Relaxed structures: Ga3Al2P4Sb

In Ga3Al2P4Sb, a fraction x of the P atoms was replaced by As. Every composition used one cell of 20 atoms with 8 of these sites, and the atoms and the lattice relaxed.

Ga3Al2P4Sb (C2), relaxed in HSE06 (VASP):
{"group": "C2", "cell": {"a": 5.595, "b": 28.022, "c": 3.955, "beta": 134.98}, "sites": [["Al", "2b", 0, 0.1908, 0.5], ["Al", "2b", 0, 0.4045, 0.5], ["Ga", "2b", 0, 0.5952, 0.5], ["Ga", "2b", 0, 0.8093, 0.5], ["Ga", "2b", 0, 0.9998, 0.5], ["P", "2a", 0, 0.0476, 0], ["P", "2a", 0, 0.452, 0], ["P", "2a", 0, 0.6433, 0], ["P", "2a", 0, 0.8571, 0], ["Sb", "2a", 0, 0.2505, 0]]}

Ga3Al2P4Sb (C2), relaxed in PBEsol (VASP):
{"group": "C2", "cell": {"a": 5.585, "b": 27.93, "c": 3.947, "beta": 134.97}, "sites": [["Al", "2a", 0, 0.1905, 0], ["Al", "2a", 0, 0.4047, 0], ["Ga", "2a", 0, 0.5949, 0], ["Ga", "2a", 0, 0.8095, 0], ["Ga", "2a", 0, 0.9999, 0], ["P", "2b", 0, 0.0475, 0.5], ["P", "2b", 0, 0.4523, 0.5], ["P", "2b", 0, 0.6428, 0.5], ["P", "2b", 0, 0.8571, 0.5], ["Sb", "2b", 0, 0.2507, 0.5]]}

Ga3Al2P4Sb (C2), relaxed in r2SCAN (VASP):
{"group": "C2", "cell": {"a": 5.595, "b": 27.988, "c": 3.956, "beta": 134.97}, "sites": [["Al", "2a", 0, 0.1906, 0], ["Al", "2a", 0, 0.4046, 0], ["Ga", "2a", 0, 0.595, 0], ["Ga", "2a", 0, 0.8094, 0], ["Ga", "2a", 0, 0.9999, 0], ["P", "2b", 0, 0.0475, 0.5], ["P", "2b", 0, 0.4521, 0.5], ["P", "2b", 0, 0.6431, 0.5], ["P", "2b", 0, 0.8572, 0.5], ["Sb", "2b", 0, 0.2506, 0.5]]}

Ga3Al2AsP3Sb (C2), relaxed in PBEsol (VASP):
{"group": "C2", "cell": {"a": 5.631, "b": 28.134, "c": 5.631, "beta": 90.04}, "sites": [["Al", "4c", 0.2407, 0.9413, 0.7599], ["Al", "4c", 0.2455, 0.6561, 0.2536], ["As", "2a", 0, 0.1067, 0], ["As", "2b", 0, 0.3936, 0.5], ["Ga", "4c", 0.2415, 0.5587, 0.741], ["Ga", "4c", 0.2462, 0.8435, 0.2472], ["Ga", "4c", 0.2479, 0.25, 0.2499], ["P", "2a", 0, 0.2971, 0], ["P", "2a", 0, 0.7032, 0], ["P", "2a", 0, 0.8914, 0], ["P", "2b", 0, 0.2027, 0.5], ["P", "2b", 0, 0.6081, 0.5], ["P", "2b", 0, 0.7966, 0.5], ["Sb", "2a", 0, 0.5008, 0], ["Sb", "2b", 0, 0.0006, 0.5]]}

Ga3Al2AsP3Sb (C2), relaxed in r2SCAN (VASP):
{"group": "C2", "cell": {"a": 5.64, "b": 28.175, "c": 5.64, "beta": 90.03}, "sites": [["Al", "4c", 0.2416, 0.4414, 0.2587], ["Al", "4c", 0.2455, 0.1559, 0.7538], ["As", "2a", 0, 0.8937, 0], ["As", "2b", 0, 0.607, 0.5], ["Ga", "4c", 0.2421, 0.0587, 0.2419], ["Ga", "4c", 0.246, 0.3437, 0.7468], ["Ga", "4c", 0.2482, 0.7499, 0.7499], ["P", "2a", 0, 0.108, 0], ["P", "2a", 0, 0.2966, 0], ["P", "2a", 0, 0.7025, 0], ["P", "2b", 0, 0.2029, 0.5], ["P", "2b", 0, 0.392, 0.5], ["P", "2b", 0, 0.7971, 0.5], ["Sb", "2a", 0, 0.5005, 0], ["Sb", "2b", 0, 0.0006, 0.5]]}

Ga6Al4As5P3Sb2 (C2), relaxed in PBEsol (VASP):
{"group": "C2", "cell": {"a": 5.7, "b": 28.452, "c": 5.7, "beta": 90.03}, "sites": [["Al", "4c", 0.2481, 0.9429, 0.7474], ["Al", "4c", 0.2487, 0.6568, 0.252], ["As", "2a", 0, 0.1078, 0], ["As", "2a", 0, 0.8933, 0], ["As", "2b", 0, 0.3932, 0.5], ["As", "2b", 0, 0.607, 0.5], ["As", "2b", 0, 0.7962, 0.5], ["Ga", "4c", 0.2441, 0.3435, 0.7561], ["Ga", "4c", 0.2449, 0.2485, 0.2447], ["Ga", "4c", 0.2497, 0.5579, 0.7522], ["P", "2a", 0, 0.296, 0], ["P", "2a", 0, 0.7025, 0], ["P", "2b", 0, 0.2026, 0.5], ["Sb", "2a", 0, 0.5004, 0], ["Sb", "2b", 0, 0.0016, 0.5]]}

Ga6Al4As5P3Sb2 (C2), relaxed in r2SCAN (VASP):
{"group": "C2", "cell": {"a": 5.707, "b": 28.494, "c": 5.707, "beta": 90.03}, "sites": [["Al", "4c", 0.2483, 0.9429, 0.7478], ["Al", "4c", 0.2488, 0.6566, 0.2518], ["As", "2a", 0, 0.1078, 0], ["As", "2a", 0, 0.8936, 0], ["As", "2b", 0, 0.3935, 0.5], ["As", "2b", 0, 0.6071, 0.5], ["As", "2b", 0, 0.7963, 0.5], ["Ga", "4c", 0.2444, 0.3437, 0.7557], ["Ga", "4c", 0.2452, 0.2486, 0.2449], ["Ga", "4c", 0.2497, 0.5578, 0.7521], ["P", "2a", 0, 0.2961, 0], ["P", "2a", 0, 0.7022, 0], ["P", "2b", 0, 0.2024, 0.5], ["Sb", "2a", 0, 0.5004, 0], ["Sb", "2b", 0, 0.0014, 0.5]]}

Ga3Al2As3PSb (C2), relaxed in PBEsol (VASP):
{"group": "C2", "cell": {"a": 5.723, "b": 28.565, "c": 5.721, "beta": 90.03}, "sites": [["Al", "4c", 0.2454, 0.1554, 0.7418], ["Al", "4c", 0.2479, 0.9429, 0.7453], ["As", "2a", 0, 0.1068, 0], ["As", "2a", 0, 0.7023, 0], ["As", "2a", 0, 0.8942, 0], ["As", "2b", 0, 0.3931, 0.5], ["As", "2b", 0, 0.6058, 0.5], ["As", "2b", 0, 0.7973, 0.5], ["Ga", "4c", 0.2398, 0.25, 0.2495], ["Ga", "4c", 0.2457, 0.3443, 0.758], ["Ga", "4c", 0.2479, 0.5571, 0.7547], ["P", "2a", 0, 0.2971, 0], ["P", "2b", 0, 0.2029, 0.5], ["Sb", "2a", 0, 0.4995, 0], ["Sb", "2b", 0, 0.0018, 0.5]]}

Ga3Al2As3PSb (C2), relaxed in r2SCAN (VASP):
{"group": "C2", "cell": {"a": 5.728, "b": 28.599, "c": 5.728, "beta": 90.02}, "sites": [["Al", "4c", 0.2456, 0.6552, 0.2424], ["Al", "4c", 0.2482, 0.4429, 0.2463], ["As", "2a", 0, 0.106, 0], ["As", "2a", 0, 0.2973, 0], ["As", "2a", 0, 0.8935, 0], ["As", "2b", 0, 0.202, 0.5], ["As", "2b", 0, 0.3943, 0.5], ["As", "2b", 0, 0.6069, 0.5], ["Ga", "4c", 0.2403, 0.7499, 0.7494], ["Ga", "4c", 0.2459, 0.8445, 0.2571], ["Ga", "4c", 0.2482, 0.0571, 0.2539], ["P", "2a", 0, 0.7026, 0], ["P", "2b", 0, 0.7971, 0.5], ["Sb", "2a", 0, 0.5015, 0], ["Sb", "2b", 0, 0.9996, 0.5]]}

Ga3Al2As4Sb (C2), relaxed in HSE06 (VASP):
{"group": "C2", "cell": {"a": 5.771, "b": 28.862, "c": 4.08, "beta": 134.99}, "sites": [["Al", "2a", 0, 0.597, 0], ["Al", "2a", 0, 0.8061, 0], ["As", "2b", 0, 0.1451, 0.5], ["As", "2b", 0, 0.3544, 0.5], ["As", "2b", 0, 0.5488, 0.5], ["As", "2b", 0, 0.9517, 0.5], ["Ga", "2a", 0, 0.0002, 0], ["Ga", "2a", 0, 0.1938, 0], ["Ga", "2a", 0, 0.4033, 0], ["Sb", "2b", 0, 0.7496, 0.5]]}

Ga3Al2As4Sb (C2), relaxed in PBEsol (VASP):
{"group": "C2", "cell": {"a": 5.767, "b": 28.792, "c": 4.078, "beta": 134.98}, "sites": [["Al", "2a", 0, 0.5969, 0], ["Al", "2a", 0, 0.8063, 0], ["As", "2b", 0, 0.1452, 0.5], ["As", "2b", 0, 0.3548, 0.5], ["As", "2b", 0, 0.5485, 0.5], ["As", "2b", 0, 0.9517, 0.5], ["Ga", "2a", 0, 0, 0], ["Ga", "2a", 0, 0.1938, 0], ["Ga", "2a", 0, 0.4034, 0], ["Sb", "2b", 0, 0.7494, 0.5]]}

Ga3Al2As4Sb (C2), relaxed in r2SCAN (VASP):
{"group": "C2", "cell": {"a": 5.772, "b": 28.821, "c": 4.082, "beta": 134.99}, "sites": [["Al", "2a", 0, 0.5969, 0], ["Al", "2a", 0, 0.8063, 0], ["As", "2b", 0, 0.145, 0.5], ["As", "2b", 0, 0.3546, 0.5], ["As", "2b", 0, 0.5487, 0.5], ["As", "2b", 0, 0.9517, 0.5], ["Ga", "2a", 0, 0.0001, 0], ["Ga", "2a", 0, 0.1937, 0], ["Ga", "2a", 0, 0.4034, 0], ["Sb", "2b", 0, 0.7495, 0.5]]}
